Relaxed structures: IrCo

Films of IrCo with (10-11) faces were cut to different thicknesses. Each has the bulk's composition, and bare surfaces. Indices refer to the conventional cell of the ordered crystal (R-3m). On the cubic axes of the simpler crystal in which Co and Ir aren't told apart, (10-11) is of the type {533}. The in-plane lattice was held at the bulk's, and all atoms relaxed.

IrCo (R-3m), spin-polarized, relaxed in PBEsol:
{"group": "R-3m", "cell": {"a": 2.637, "c": 24.925}, "sites": [["Co", "6c", 0, 0, 0.1288], ["Ir", "6c", 0, 0, 0.3786]]}

The (10-11) surface of IrCo (R-3m), 4.5 Å film, spin-polarized, relaxed in PBEsol:
8
Lattice="2.6374 0 0 -1.3187 8.3433 0 0 0 16.997" pbc="T T F"
Ir 1.319 6.972 6.67
Co 0 4.955 7.303
Co 1.319 2.938 7.722
Ir 0 0.82 8.051
Ir 0 6.898 8.946
Co 1.319 4.78 9.275
Co 0 2.763 9.694
Ir 1.319 0.746 10.327

The (10-11) surface of IrCo (R-3m), 4.5 Å film, spin-polarized, relaxed in r2SCAN:
8
Lattice="2.6532 0 0 -1.3266 8.4209 0 0 0 16.997" pbc="T T F"
Ir 1.327 7.041 6.642
Co 0 5.01 7.288
Co 1.327 2.96 7.742
Ir 0 0.82 8.068
Ir 0 6.969 8.929
Co 1.327 4.829 9.255
Co 0 2.78 9.709
Ir 1.327 0.749 10.355

The (10-11) surface of IrCo (R-3m), 6.8 Å film, spin-polarized, relaxed in PBEsol:
12
Lattice="2.6374 0 0 -1.3187 8.3433 0 0 0 19.2716" pbc="T T F"
Ir 1.319 6.867 6.649
Co 0 4.86 7.324
Co 1.319 2.888 7.831
Ir 0 0.78 8.092
Ir 0 6.86 8.878
Co 1.319 4.726 9.413
Co 0 2.783 9.859
Ir 1.319 0.649 10.394
Ir 1.319 6.73 11.18
Co 0 4.622 11.441
Co 1.319 2.649 11.948
Ir 0 0.643 12.623

The (10-11) surface of IrCo (R-3m), 6.8 Å film, spin-polarized, relaxed in r2SCAN (doubtful):
12
Lattice="2.6532 0 0 -1.3266 8.4209 0 0 0 19.2716" pbc="T T F"
Ir 1.327 6.541 6.784
Co 1.327 2.603 7.375
Co 0 4.589 7.675
Ir 0 0.511 7.955
Ir 0 6.779 9.024
Co 0 2.822 9.384
Co 1.327 4.758 9.888
Ir 1.327 0.801 10.248
Ir 1.327 7.068 11.316
Co 1.327 2.99 11.597
Co 0 4.976 11.897
Ir 0 1.038 12.488

The (10-11) surface of IrCo (R-3m), 9.1 Å film, spin-polarized, relaxed in PBEsol:
16
Lattice="2.6374 0 0 -1.3187 8.3433 0 0 0 21.5461" pbc="T T F"
Ir 1.319 6.867 6.608
Co 0 4.842 7.336
Co 1.319 2.865 7.897
Ir 0 0.752 8.087
Ir 0 6.834 8.851
Co 1.319 4.701 9.432
Co 0 2.75 9.925
Ir 1.319 0.624 10.426
Ir 1.319 6.677 11.121
Co 0 4.551 11.621
Co 1.319 2.6 12.114
Ir 0 0.467 12.695
Ir 0 6.55 13.459
Co 1.319 4.436 13.649
Co 0 2.459 14.21
Ir 1.319 0.434 14.938
